Ga2AlP2Bi (I-4m2)

This crystal was built from Ga2AlP2Sb (I-4m2; itself made from GaP by substitution) by replacing Sb by Bi.

Method
r2SCAN: meta-GGA DFT (VASP), gave the structure
G0W0@r2SCAN: many-body GW (VASP), at the r2SCAN geometry
PBEsol: plane-wave DFT (Quantum ESPRESSO), relaxed for itself

Computing times, on virtual CPUs of a shared Intel Xeon server
Method | k-points | One run
r2SCAN (VASP) | 6×6×6 | not given
PBEsol (Quantum ESPRESSO) | 6×6×6 | 5.8 min on 2 CPUs
HLE17 (VASP) | 6×6×6 | not given
mBJ (VASP) | 6×6×6 | not given
r2SCAN0 (VASP) | 4×4×4 | not given
HSE06 (VASP) | 4×4×4 | not given
G0W0@r2SCAN (VASP) | 4×4×4 | not given
evGW0@r2SCAN (VASP) | 3×3×3 | not given
One run is the wall time to compute the 6-atom cell from scratch, at fixed geometry with those k-points, plus any analysis of its bands, orbitals and charges, which differs between methods.

The G0W0@r2SCAN gap is rough, as its basis and k-mesh aren't fully converged. Spin-orbit coupling is left out of the properties listed below, though the crystal holds Bi. The formation energy's elemental references include orthorhombic P.

Structure
The crystal is tetragonal (I-4m2). Its primitive cell in POSCAR format:
Ga2AlP2Bi
1.0
0 -4.0625 0
-4.0625 0 0
2.0313 -2.0313 -8.6129
Al P Ga Bi
1 2 2 1
Direct
0 0 0
0.9253 0.5747 0.1494
0.5747 0.9253 0.8506
0.6508 0.3492 0.6984
0.3492 0.6508 0.3016
0.25 0.25 0.5

Stability
At 0 K, PBEsol finds no imaginary vibration at the zone centre.

Properties
Band gap (eV): r2SCAN gives 0.22, G0W0@r2SCAN gives 0.70, PBEsol gives 0.00
Formation energy (eV/atom): r2SCAN gives −0.323, PBEsol gives −0.212
Volume per atom (Å³): r2SCAN gives 23.69, PBEsol gives 23.57
Bulk modulus (GPa): PBEsol gives 66
Shear modulus (GPa): PBEsol gives 33
Debye temperature from elasticity (K): PBEsol gives 292

The r2SCAN gap is so narrow that the bands may be crossed or inverted. The self-consistent evGW0@r2SCAN in the program VASP gives a band gap of 0.74 eV. r2SCAN0 typically makes a semiconductor's gap 0.7 eV too wide. The hybrid r2SCAN0 in the program VASP disagrees on the band gap, giving 1.39 eV.